Relaxed structures: Zn3Ga2Ge3N8

The amount of Sb in Zn3Ga2Ge3N8 was varied, by putting it in place of one Ge atom (site 1 of 2) in cells of 64 and 32 atoms. In each cell the atoms and the lattice relaxed.

Zn3Ga2Ge3N8 (P-4), relaxed in PBEsol:
{"group": "P-4", "cell": {"a": 4.526, "c": 8.867}, "sites": [["Ga", "1a", 0, 0, 0], ["Ga", "1b", 0, 0, 0.5], ["Ge", "1d", 0.5, 0.5, 0.5], ["Ge", "2g", 0, 0.5, 0.7541], ["N", "4h", 0.2285, 0.2558, 0.8691], ["N", "4h", 0.2418, 0.7267, 0.6191], ["Zn", "1c", 0.5, 0.5, 0], ["Zn", "2g", 0, 0.5, 0.2451]]}

Zn3Ga2Ge3N8 (P-4), relaxed in r2SCAN+rVV10:
{"group": "P-4", "cell": {"a": 4.522, "c": 8.836}, "sites": [["Ga", "1a", 0, 0, 0], ["Ga", "1b", 0, 0, 0.5], ["Ge", "1d", 0.5, 0.5, 0.5], ["Ge", "2g", 0, 0.5, 0.7536], ["N", "4h", 0.2267, 0.2563, 0.8687], ["N", "4h", 0.2413, 0.7254, 0.6186], ["Zn", "1c", 0.5, 0.5, 0], ["Zn", "2g", 0, 0.5, 0.2449]]}

Sb substituting for Ge (site 1 of 2) in Zn3Ga2Ge3N8 (P-4), 8.33% Sb, relaxed in r2SCAN:
64
Lattice="0.004 9.1012 0 -9.1017 -0.004 0 4.5528 4.5526 8.928" pbc="T T T"
N -5.637 1.114 1.068
N -8.011 7.981 1.068
N -1.169 1.026 1.174
N -7.934 3.523 1.172
N -3.374 3.529 1.171
N -5.714 5.573 1.172
N -1.173 5.57 1.171
N -3.378 8.073 1.174
Zn -4.516 2.304 2.208
Zn -0.037 2.312 2.177
Ge -6.824 4.548 2.202
Ge -2.273 4.55 2.205
Zn -4.51 6.787 2.177
Zn -0.031 6.795 2.208
Sb -6.822 9.098 2.174
Ge -2.271 9.1 2.206
N -5.799 3.454 3.411
N -1.257 3.459 3.412
N -3.29 5.64 3.412
N 1.252 5.645 3.411
N -1.252 8.001 3.413
N -3.291 10.199 3.413
N -5.729 7.934 3.472
N 1.186 10.267 3.472
Ge -2.274 2.281 4.473
Ge 2.279 2.311 4.501
Ga -4.541 4.548 4.471
Ga -0.006 4.551 4.471
Ge -2.273 6.818 4.473
Ge 2.276 6.792 4.501
Ga -4.514 9.105 4.504
Ga -0.029 9.095 4.504
N -3.452 3.299 5.531
N 1.089 3.318 5.541
N -5.636 5.782 5.541
N -1.095 5.8 5.531
N -3.436 7.84 5.541
N 1.103 7.849 5.526
N -5.646 10.352 5.526
N -1.106 10.361 5.541
Zn 2.277 4.552 6.73
Ge -4.549 6.825 6.731
Ge 0.005 6.827 6.726
Zn -2.271 9.1 6.741
Zn 2.279 9.102 6.746
Ge -4.548 11.373 6.726
Ge 0.006 11.376 6.731
Zn -2.273 4.55 6.751
N 1.056 5.732 7.737
N -1.013 7.948 7.742
N -3.529 10.252 7.742
N 3.503 12.472 7.737
N -3.526 5.714 7.76
N 3.526 7.936 7.755
N 1.033 10.268 7.755
N -1.017 12.486 7.76
Ga 0.061 4.544 8.88
Ga 4.494 4.559 8.88
Zn 2.279 6.837 8.927
Zn -2.29 6.877 8.877
Ga 0.011 9.099 8.926
Ga 4.548 9.105 8.926
Zn -2.253 11.323 8.877
Zn 2.28 11.367 8.927

Sb substituting for Ge (site 1 of 2) in Zn3Ga2Ge3N8 (P-4), 8.33% Sb, relaxed in PBEsol:
64
Lattice="0.004 9.0878 0 -9.0882 -0.004 0 4.5461 4.5459 8.9352" pbc="T T T"
Zn -2.27 2.282 -0.001
Zn -2.27 6.804 -0.001
N -5.625 1.124 1.064
N -8.003 7.958 1.064
N -1.165 1.035 1.171
N -7.925 3.507 1.169
N -3.372 3.513 1.168
N -5.703 5.575 1.169
N -1.169 5.573 1.168
N -3.376 8.051 1.171
Zn -4.51 2.3 2.214
Zn -0.036 2.307 2.182
Ge -6.814 4.541 2.199
Ge -2.27 4.543 2.201
Zn -4.505 6.778 2.182
Zn -0.03 6.785 2.214
Sb -6.812 9.085 2.17
Ge -2.268 9.087 2.203
N -5.783 3.446 3.408
N -1.248 3.451 3.409
N -3.292 5.635 3.409
N 1.243 5.639 3.408
N -1.242 7.986 3.41
N -3.294 10.187 3.41
N -5.712 7.917 3.469
N 1.175 10.256 3.469
Ge -2.271 2.278 4.476
Ge 2.276 2.308 4.504
Ga -4.534 4.542 4.474
Ga -0.006 4.544 4.474
Ge -2.269 6.808 4.476
Ge 2.272 6.782 4.504
Ga -4.508 9.092 4.507
Ga -0.028 9.081 4.507
N -3.444 3.301 5.541
N -1.097 5.784 5.541
N 1.104 7.845 5.536
N -5.64 10.329 5.536
N 1.09 3.32 5.551
N -5.63 5.766 5.551
N -3.429 7.835 5.55
N -1.107 10.338 5.55
Zn 2.274 4.545 6.732
Ge -4.542 6.815 6.741
Ge 0.005 6.817 6.737
Zn -2.268 9.087 6.742
Zn 2.276 9.089 6.747
Ge -4.541 11.357 6.737
Ge 0.006 11.358 6.741
Zn -2.27 4.543 6.752
N 1.065 5.722 7.748
N 3.487 12.456 7.748
N -3.511 5.703 7.77
N -1.022 7.939 7.753
N 3.511 7.928 7.766
N -3.514 10.235 7.753
N 1.041 10.25 7.766
N -1.026 12.47 7.77
Ga 0.06 4.537 8.887
Ga 4.488 4.553 8.887
Zn -2.287 6.866 8.885
Ga 0.011 9.085 8.933
Ga 4.541 9.092 8.933
Zn -2.249 11.308 8.885

Sb substituting for Ge (site 1 of 2) in Zn3Ga2Ge3N8 (P-4), 8.33% Sb, relaxed in r2SCAN+rVV10:
64
Lattice="0.0039 9.08 0 -9.0805 -0.0039 0 4.5422 4.542 8.9065" pbc="T T T"
Zn -2.268 2.28 -0.001
Zn -2.268 6.798 -0.001
N -5.623 1.114 1.064
N -7.994 7.96 1.064
N -1.166 1.025 1.171
N -7.917 3.513 1.169
N -3.366 3.519 1.168
N -5.7 5.562 1.169
N -1.17 5.559 1.168
N -3.371 8.053 1.171
Zn -4.506 2.299 2.205
Zn -0.037 2.306 2.173
Ge -6.808 4.537 2.196
Ge -2.268 4.539 2.199
Zn -4.499 6.772 2.173
Zn -0.03 6.779 2.205
Sb -6.806 9.077 2.168
Ge -2.266 9.079 2.2
N -5.784 3.446 3.402
N -1.253 3.45 3.403
N -3.283 5.628 3.403
N 1.248 5.632 3.402
N -1.247 7.982 3.404
N -3.285 10.176 3.404
N -5.713 7.914 3.462
N 1.181 10.244 3.462
Ge -2.269 2.276 4.462
Ge 2.273 2.306 4.49
Ga -4.53 4.538 4.46
Ga -0.006 4.54 4.46
Ge -2.267 6.802 4.462
Ge 2.271 6.776 4.49
Ga -4.504 9.084 4.494
Ga -0.029 9.074 4.494
N -3.443 3.293 5.519
N 1.087 3.311 5.529
N -5.623 5.767 5.529
N -1.093 5.786 5.519
N -3.428 7.823 5.528
N 1.101 7.832 5.513
N -5.634 10.326 5.513
N -1.105 10.336 5.528
Zn -2.268 4.539 6.733
Zn 2.272 4.541 6.712
Ge -4.538 6.809 6.716
Ge 0.005 6.811 6.711
Zn -2.266 9.079 6.723
Zn 2.274 9.081 6.728
Ge -4.538 11.347 6.711
Ge 0.006 11.349 6.716
N -3.516 5.7 7.742
N 1.056 5.719 7.719
N -1.013 7.931 7.724
N 3.516 7.918 7.738
N -3.52 10.228 7.724
N 1.032 10.244 7.738
N 3.492 12.443 7.719
N -1.016 12.458 7.742
Ga 0.061 4.534 8.858
Ga 4.483 4.548 8.858
Zn -2.285 6.861 8.855
Ga 0.011 9.078 8.905
Ga 4.537 9.084 8.905
Zn -2.247 11.297 8.855

Sb substituting for Ge (site 1 of 2) in Zn3Ga2Ge3N8 (P-4), 16.7% Sb, relaxed in r2SCAN:
32
Lattice="-4.5634 4.5647 0 -4.5662 -4.5675 0 4.5648 0.0014 9.0019" pbc="T T T"
N -5.656 1.116 1.057
N -3.473 3.447 1.057
N -3.392 -1.026 1.185
N -1.173 1.024 1.185
Zn -4.566 -2.284 2.197
Sb -6.847 -0.002 2.195
Ge -2.282 -0.001 2.226
Zn -4.564 2.282 2.239
N -1.259 -1.097 3.445
N -3.305 1.096 3.445
N -3.385 -3.391 3.525
N -5.746 -1.178 3.525
Ge -2.285 -2.244 4.549
Ga -4.535 0.003 4.549
Ga -0.03 -0.004 4.549
Ge -2.279 2.243 4.549
N -1.095 -3.296 5.568
N 1.094 -1.27 5.568
N -3.449 -1.231 5.626
N -1.116 1.23 5.626
Zn 2.282 0.001 6.738
Ge -0.001 -2.283 6.785
Ge 0.001 2.283 6.785
Zn -2.282 -0.001 6.856
N -1.013 -1.177 7.832
N -3.551 1.176 7.832
N 1.056 1.162 7.77
N -1.054 3.404 7.77
Zn 2.265 -2.237 8.95
Zn 2.3 2.238 8.95
Ga 0.06 -0.002 8.95
Ga 4.504 0.004 8.95

Sb substituting for Ge (site 1 of 2) in Zn3Ga2Ge3N8 (P-4), 16.7% Sb, relaxed in PBEsol:
32
Lattice="-4.5562 4.5572 0 -4.5597 -4.5608 0 4.5579 0.0018 9.0055" pbc="T T T"
N -5.642 1.127 1.055
N -3.472 3.429 1.055
N -3.389 -1.035 1.181
N -1.169 1.033 1.181
Zn -4.559 -2.281 2.199
Sb -6.837 -0.003 2.189
Ge -2.279 -0.001 2.223
Zn -4.557 2.278 2.246
N -1.25 -1.098 3.44
N -3.308 1.097 3.44
N -3.388 -3.383 3.52
N -5.73 -1.18 3.52
Ge -2.282 -2.242 4.55
Ga -4.529 0.003 4.55
Ga -0.029 -0.005 4.55
Ge -2.276 2.24 4.55
N -1.096 -3.299 5.576
N 1.095 -1.26 5.576
N -3.441 -1.223 5.633
N -1.117 1.221 5.633
Zn 2.279 0.001 6.738
Ge -0.001 -2.28 6.793
Ge 0.001 2.28 6.792
Zn -2.279 -0.001 6.854
N -1.022 -1.173 7.841
N -3.536 1.171 7.841
N 1.065 1.158 7.778
N -1.063 3.401 7.778
Zn 2.261 -2.234 8.955
Ga 0.06 -0.003 8.955
Ga 4.498 0.004 8.955
Zn 2.297 2.236 8.955

Sb substituting for Ge (site 1 of 2) in Zn3Ga2Ge3N8 (P-4), 16.7% Sb, relaxed in r2SCAN+rVV10:
32
Lattice="-4.5524 4.5537 0 -4.555 -4.5563 0 4.5537 0.0013 8.9801" pbc="T T T"
N -5.641 1.117 1.053
N -3.465 3.436 1.053
N -3.384 -1.025 1.181
N -1.17 1.024 1.181
Zn -4.554 -2.279 2.192
Sb -6.831 -0.002 2.188
Ge -2.277 -0.001 2.221
Zn -4.553 2.276 2.237
N -1.255 -1.095 3.435
N -3.299 1.094 3.435
N -3.379 -3.381 3.516
N -5.73 -1.176 3.516
Ge -2.28 -2.238 4.538
Ga -4.524 0.003 4.538
Ga -0.029 -0.004 4.538
Ge -2.274 2.237 4.538
N -1.093 -3.289 5.555
N 1.092 -1.266 5.555
N -3.439 -1.226 5.614
N -1.114 1.225 5.614
Zn 2.277 0.001 6.718
Ge -0.001 -2.278 6.769
Zn -2.277 -0.001 6.84
Ge 0.001 2.278 6.769
N -1.012 -1.174 7.815
N -3.541 1.173 7.815
N 1.056 1.159 7.751
N -1.055 3.396 7.751
Zn 2.259 -2.231 8.928
Ga 0.061 -0.002 8.928
Ga 4.493 0.003 8.928
Zn 2.295 2.232 8.928
